Orthorhombic MoCr2Sn6 from first principles

This crystal was derived from MoCr2Si6 (C222; itself made from CrSi2 by substitution) by replacing Si by Sn.

Structure relaxed by PBE in our DFT code. Relaxed separately: the machine-learned potential PET-OMat-S.

Computing times, on virtual CPUs of a shared Intel Xeon (Granite Rapids) server
Method | k-points | One run
PBE (our DFT code) | 8×8×5 | 2.2 min on 6 CPUs
r2SCAN (VASP) | 8×8×5 | not given
PET-OMat-S | n/a | under 1 s on 1 CPU
One run is the wall time to compute the 9-atom cell from scratch, at fixed geometry with those k-points, plus any analysis of its bands, orbitals and charges, which differs between methods.

A machine-learned potential finds that this structure, once disturbed, distorts and gains at least 22 meV per atom. The density of states is a broadened average over interpolated bands, and can be 20% or more from the value at the Fermi level itself. Bulk MoCr2Sn6 was computed with parallel spins. At its relaxed geometry under PBE, the lower of two antiparallel starts ends about 35 meV per magnetic atom lower, so the moment, gap and stability given are not the ground state's.

The crystal is orthorhombic (C222). Its primitive cell in extended XYZ format, in Å:
9
Lattice="2.6739 -4.5983 0 2.6739 4.5983 0 0 0 7.5585" pbc="T T T"
Sn 3.99 -0.788 1.258
Sn 2.674 3.033 3.779
Sn 3.99 0.788 6.301
Sn 1.358 0.788 1.258
Sn 2.674 -3.033 3.779
Sn 1.358 -0.788 6.301
Cr 1.337 2.299 6.22
Cr 1.337 -2.299 1.339
Mo 2.674 0 3.779

At 0 K, PET-OMat-S finds a vibration that is very soft or unstable. In PBE it is unstable against its elements.

Property | PBE | PET-OMat-S
Formation energy (eV/atom) | 0.329 | 0.323
Spin moment per atom (μB) | 0.57 | n/a
Volume per atom (Å³) | 20.65 | 21.26
Density of states at E_F (states/eV per atom) | 0.74 | n/a

It has no band gap in PBE, and the states at the Fermi level are mainly Cr d, Mo d and Sn p. In Quantum ESPRESSO, PBE gives a spin moment per atom of 0.62 μB. Local-orbital PBE in the program CP2K has no result, as it failed a test of convergence. The hybrid HSE03 in our DFT code has no result, as its electronic state failed the program's own checks.